Relaxed structures: SnGe2Si2

In SnGe2Si2, every Sn atom was replaced by C or Pb. Each began in the structure of SnGe2Si2, and the atoms and the lattice relaxed within its symmetry.

SnGe2Si2 (R3m), relaxed in r2SCAN:
{"group": "R3m", "cell": {"a": 4.075, "c": 49.989}, "sites": [["Ge", "3a", 0, 0, 0.0034], ["Ge", "3a", 0, 0, 0.3997], ["Ge", "3a", 0, 0, 0.5499], ["Ge", "3a", 0, 0, 0.7491], ["Si", "3a", 0, 0, 0.2015], ["Si", "3a", 0, 0, 0.3516], ["Si", "3a", 0, 0, 0.598], ["Si", "3a", 0, 0, 0.797], ["Sn", "3a", 0, 0, 0.1494], ["Sn", "3a", 0, 0, 0.9503]]}

SnGe2Si2 (R3m), relaxed in PBEsol:
{"group": "R3m", "cell": {"a": 4.069, "c": 49.874}, "sites": [["Ge", "3a", 0, 0, 0.0034], ["Ge", "3a", 0, 0, 0.3997], ["Ge", "3a", 0, 0, 0.5498], ["Ge", "3a", 0, 0, 0.7491], ["Si", "3a", 0, 0, 0.2015], ["Si", "3a", 0, 0, 0.3516], ["Si", "3a", 0, 0, 0.598], ["Si", "3a", 0, 0, 0.797], ["Sn", "3a", 0, 0, 0.1495], ["Sn", "3a", 0, 0, 0.9504]]}

CGe2Si2 (R3m), relaxed in r2SCAN:
{"group": "R3m", "cell": {"a": 3.595, "c": 45.234}, "sites": [["C", "3a", 0, 0, 0.1531], ["C", "3a", 0, 0, 0.9476], ["Ge", "3a", 0, 0, 0.399], ["Ge", "3a", 0, 0, 0.5501], ["Ge", "3a", 0, 0, 0.7555], ["Ge", "3a", 0, 0, 0.9921], ["Si", "3a", 0, 0, 0.1954], ["Si", "3a", 0, 0, 0.3469], ["Si", "3a", 0, 0, 0.6024], ["Si", "3a", 0, 0, 0.808]]}

CGe2Si2 (R3m), relaxed in PBEsol:
{"group": "R3m", "cell": {"a": 3.562, "c": 45.481}, "sites": [["C", "3a", 0, 0, 0.0527], ["C", "3a", 0, 0, 0.8471], ["Ge", "3a", 0, 0, 0.0084], ["Ge", "3a", 0, 0, 0.2439], ["Ge", "3a", 0, 0, 0.4495], ["Ge", "3a", 0, 0, 0.6013], ["Si", "3a", 0, 0, 0.1916], ["Si", "3a", 0, 0, 0.3974], ["Si", "3a", 0, 0, 0.6531], ["Si", "3a", 0, 0, 0.8051]]}

PbGe2Si2 (R3m), relaxed in PBEsol:
{"group": "R3m", "cell": {"a": 4.111, "c": 50.679}, "sites": [["Ge", "3a", 0, 0, 0.0047], ["Ge", "3a", 0, 0, 0.3996], ["Ge", "3a", 0, 0, 0.5497], ["Ge", "3a", 0, 0, 0.7485], ["Pb", "3a", 0, 0, 0.1496], ["Pb", "3a", 0, 0, 0.9509], ["Si", "3a", 0, 0, 0.2021], ["Si", "3a", 0, 0, 0.3521], ["Si", "3a", 0, 0, 0.597], ["Si", "3a", 0, 0, 0.7956]]}

PbGe2Si2 (R3m), held on the lattice of SnGe2Si2, relaxed in r2SCAN:
{"group": "R3m", "cell": {"a": 4.075, "c": 49.989}, "sites": [["Ge", "3a", 0, 0, 0.2515], ["Ge", "3a", 0, 0, 0.4502], ["Ge", "3a", 0, 0, 0.6003], ["Ge", "3a", 0, 0, 0.9954], ["Pb", "3a", 0, 0, 0.0491], ["Pb", "3a", 0, 0, 0.8506], ["Si", "3a", 0, 0, 0.2043], ["Si", "3a", 0, 0, 0.4027], ["Si", "3a", 0, 0, 0.648], ["Si", "3a", 0, 0, 0.7979]]}

PbGe2Si2 (R3m), held on the lattice of SnGe2Si2, relaxed in PBEsol:
{"group": "R3m", "cell": {"a": 4.069, "c": 49.874}, "sites": [["Ge", "3a", 0, 0, 0.2516], ["Ge", "3a", 0, 0, 0.4504], ["Ge", "3a", 0, 0, 0.6003], ["Ge", "3a", 0, 0, 0.9953], ["Pb", "3a", 0, 0, 0.049], ["Pb", "3a", 0, 0, 0.8504], ["Si", "3a", 0, 0, 0.2043], ["Si", "3a", 0, 0, 0.4029], ["Si", "3a", 0, 0, 0.648], ["Si", "3a", 0, 0, 0.7978]]}
